Relaxed structures: Ba2Ta5O9

One point defect at a time was put into Ba2Ta5O9: O vacancy (site 1 of 4); Ba vacancy; Ta vacancy (6-fold site). The perfect cell has 32 atoms. Its lattice was held, and the atoms relaxed.

A neutral O vacancy (site 1 of 4) in Ba2Ta5O9 (P4/mmm), 32-atom cell, relaxed in r2SCAN (VASP):
{"group": "I4/mmm", "cell": {"a": 5.905, "c": 24.437}, "sites": [["Ba", "4e", 0, 0, 0.1648], ["Ba", "4e", 0, 0, 0.3348], ["O", "2b", 0, 0, 0.5], ["O", "8f", 0.25, 0.25, 0.25], ["O", "8g", 0, 0.5, 0.1695], ["O", "16m", 0.249, 0.249, 0.413], ["Ta", "4d", 0, 0.5, 0.25], ["Ta", "8g", 0, 0.5, 0.0802], ["Ta", "8h", 0.2495, 0.2495, 0.5]]}

A neutral O vacancy (site 1 of 4) in Ba2Ta5O9 (P4/mmm), 32-atom cell, relaxed in PBEsol (VASP):
{"group": "I4/mmm", "cell": {"a": 5.874, "c": 24.292}, "sites": [["Ba", "4e", 0, 0, 0.1648], ["Ba", "4e", 0, 0, 0.3347], ["O", "2b", 0, 0, 0.5], ["O", "8f", 0.25, 0.25, 0.25], ["O", "8g", 0, 0.5, 0.1689], ["O", "16m", 0.2485, 0.2485, 0.4129], ["Ta", "4d", 0, 0.5, 0.25], ["Ta", "8g", 0, 0.5, 0.081], ["Ta", "8h", 0.2494, 0.2494, 0]]}

A neutral Ba vacancy in Ba2Ta5O9 (P4/mmm), 32-atom cell, relaxed in r2SCAN (VASP):
{"group": "I4mm", "cell": {"a": 5.905, "c": 24.437}, "sites": [["Ba", "2a", 0, 0, 0.4177], ["Ba", "2a", 0, 0, 0.5839], ["Ba", "2a", 0, 0, 0.9206], ["O", "2a", 0, 0, 0.25], ["O", "2a", 0, 0, 0.7506], ["O", "4b", 0, 0.5, 0.0802], ["O", "4b", 0, 0.5, 0.4192], ["O", "8c", 0.2442, 0.2442, 0.6637], ["O", "8c", 0.2447, 0.2447, 0.4982], ["O", "8c", 0.2497, 0.2497, 0.837], ["Ta", "4b", 0, 0.5, 0.0024], ["Ta", "4b", 0, 0.5, 0.1661], ["Ta", "4b", 0, 0.5, 0.3318], ["Ta", "8c", 0.2497, 0.2497, 0.2494]]}

A neutral Ba vacancy in Ba2Ta5O9 (P4/mmm), 32-atom cell, relaxed in PBEsol (VASP):
{"group": "I4mm", "cell": {"a": 5.874, "c": 24.292}, "sites": [["Ba", "2a", 0, 0, 0.4181], ["Ba", "2a", 0, 0, 0.5834], ["Ba", "2a", 0, 0, 0.9212], ["O", "2a", 0, 0, 0.25], ["O", "2a", 0, 0, 0.7506], ["O", "4b", 0, 0.5, 0.0807], ["O", "4b", 0, 0.5, 0.4187], ["O", "8c", 0.2441, 0.2441, 0.6637], ["O", "8c", 0.2449, 0.2449, 0.4979], ["O", "8c", 0.2497, 0.2497, 0.8372], ["Ta", "4b", 0, 0.5, 0.0021], ["Ta", "4b", 0, 0.5, 0.1657], ["Ta", "4b", 0, 0.5, 0.3323], ["Ta", "8c", 0.2497, 0.2497, 0.2495]]}

A neutral Ta vacancy (6-fold site) in Ba2Ta5O9 (P4/mmm), 32-atom cell, relaxed in r2SCAN (VASP):
{"group": "I4/mmm", "cell": {"a": 5.905, "c": 24.437}, "sites": [["Ba", "8g", 0, 0.5, 0.0704], ["O", "4d", 0, 0.5, 0.25], ["O", "4e", 0, 0, 0.0875], ["O", "4e", 0, 0, 0.4149], ["O", "8h", 0.2319, 0.2319, 0.5], ["O", "16m", 0.2498, 0.2498, 0.336], ["Ta", "2b", 0, 0, 0.5], ["Ta", "4e", 0, 0, 0.1621], ["Ta", "4e", 0, 0, 0.3343], ["Ta", "8f", 0.25, 0.25, 0.25]]}

A neutral Ta vacancy (6-fold site) in Ba2Ta5O9 (P4/mmm), 32-atom cell, relaxed in PBEsol (VASP):
{"group": "I4/mmm", "cell": {"a": 5.874, "c": 24.292}, "sites": [["Ba", "8g", 0, 0.5, 0.0701], ["O", "4d", 0, 0.5, 0.25], ["O", "4e", 0, 0, 0.0868], ["O", "4e", 0, 0, 0.4152], ["O", "8h", 0.2335, 0.2335, 0.5], ["O", "16m", 0.2498, 0.2498, 0.3362], ["Ta", "2b", 0, 0, 0.5], ["Ta", "4e", 0, 0, 0.162], ["Ta", "4e", 0, 0, 0.3343], ["Ta", "8f", 0.25, 0.25, 0.25]]}
